Ni5Co2SiGe3 (P3m1)

The starting structure is that of Ni7Ge4 (P-6m2), with 1/4 of the Ge replaced by Si and 2/7 of the Ni replaced by Co in one ordered arrangement.

Structure relaxed by r2SCAN in the program VASP. Relaxed separately: PBEsol (VASP) and the machine-learned potential MACE-MPA-0.

Computing times, on virtual CPUs of a shared Intel Xeon server
Method | k-points | One run
r2SCAN (VASP) | 9×9×3 | not given
r2SCAN (GPAW) | 9×9×3 | 4.3 min on 8 CPUs
PBEsol (VASP) | 9×9×3 | not given
TM (VASP) | 9×9×3 | not given
MACE-MPA-0 | n/a | under 1 s on 1 CPU
PBEsol+DMFT (w2dynamics) | 10×10×4 | not given
One run is the wall time to compute the 11-atom cell from scratch, at fixed geometry with those k-points, plus any analysis of its bands, orbitals and charges, which differs between methods. DMFT's k-points and times are for primitive cells, which can have fewer atoms, and one run covers its bands and all the iterations of its loop.

The properties listed below are for a state with no moment on Co or Ni. The density of states is a broadened average over interpolated bands, and can be 20% or more from the value at the Fermi level itself. The k-mesh alone can make changes of about 3% in the density of states, so its trend here is hardly resolved.

The crystal is trigonal (P3m1). Its primitive cell in extended XYZ format, in Å:
11
Lattice="3.385 1.9543 0 -3.385 1.9543 0 0 0 9.8842" pbc="T T T"
Si -1.128 1.954 0.009
Co 0 0 6.204
Co 1.128 1.954 4.892
Ni 0 0 3.66
Ni 0 0 8.719
Ni 0 0 1.166
Ni -1.128 1.954 2.328
Ni -1.128 1.954 7.59
Ge 1.128 1.954 2.46
Ge 1.128 1.954 7.365
Ge -1.128 1.954 5.03

Property | Method and value
Formation energy (eV/atom) | r2SCAN gives −0.182, PBEsol gives −0.316, MACE-MPA-0 gives −0.237
Volume per atom (Å³) | r2SCAN gives 11.89, PBEsol gives 11.79, MACE-MPA-0 gives 12.32
Bulk modulus (GPa) | MACE-MPA-0 gives 162
Density of states within 0.4 eV of E_F (states/eV per atom) | r2SCAN gives 0.64, PBEsol gives 0.66

It has no band gap in r2SCAN, and the states at the Fermi level are mainly Ni d and Co d. Dynamical mean-field theory (PBEsol+DMFT in w2dynamics; U = 7.3 eV and J = 0.88 eV on Co d; U = 8.5 eV and J = 0.93 eV on Ni d) describes the paramagnet at 600 K. Such results depend on U and J. The paramagnet is a Fermi liquid. It has a mass enhancement of 1.4 and no large unscreened d moment.

At 0 K, MACE-MPA-0 finds a vibration that is very soft or unstable.